Relaxed structures: Fe2N

The amount of Al in Fe2N was varied, by putting it in place of one Fe atom in cells of 27 and 9 atoms. In each cell the atoms and the lattice relaxed.

Fe2N (P-31m), spin-polarized, relaxed in PBEsol (VASP):
{"group": "P-31m", "cell": {"a": 4.661, "c": 4.293}, "sites": [["Fe", "6k", 0, 0.3318, 0.2505], ["N", "1a", 0, 0, 0], ["N", "2d", "1/3", "2/3", 0.5]]}

Al substituting for Fe in Fe2N (P-31m), 5.56% Al, spin-polarized, relaxed in PBEsol (VASP):
27
Lattice="-2.3132 -4.0167 4.3112 4.6352 -0.005 4.3112 -2.3443 4.0605 4.3358" pbc="T T T"
Fe -1.541 -2.658 3.226
Fe 0.767 -1.329 3.243
Fe 3.072 0.005 3.226
Fe -1.532 -0.005 3.255
Fe 0.77 1.324 3.255
Al -1.542 2.67 3.353
N -0.008 0.014 4.35
Fe -0.778 -1.318 5.399
Fe 1.53 0.014 5.399
Fe -0.811 1.405 5.358
N -2.294 -1.341 6.447
N 2.308 1.316 6.447
N -0.003 -2.661 6.461
N 2.306 -1.328 6.461
N -2.323 1.365 6.49
N -0.021 2.695 6.49
Fe 0.775 -1.343 7.556
Fe -1.565 0.03 7.567
Fe 0.756 1.37 7.567
N -0.003 0.005 8.591
N 2.273 -3.936 8.664
Fe 1.519 -2.631 9.673
Fe -0.768 -1.287 9.736
Fe -3.102 0.027 9.711
Fe 1.499 0.021 9.736
Fe -0.783 1.356 9.706
Fe 1.527 2.7 9.711

Al substituting for Fe in Fe2N (P-31m), 16.7% Al, spin-polarized, relaxed in PBEsol (VASP):
9
Lattice="0.0433 -0.075 -4.299 2.3928 -4.1444 -0.0945 -4.6616 0.0715 0.0472" pbc="T T T"
N 2.355 -4.078 -4.332
Fe 1.578 -2.734 -3.376
Fe -0.679 -1.399 -3.201
Fe -3.111 -0.04 -3.154
N 0.101 -2.859 -2.241
N -2.236 -1.446 -2.194
Fe -1.456 -2.754 -1.128
Fe -1.549 -0.045 -1.08
Al 0.799 -1.384 -1.025
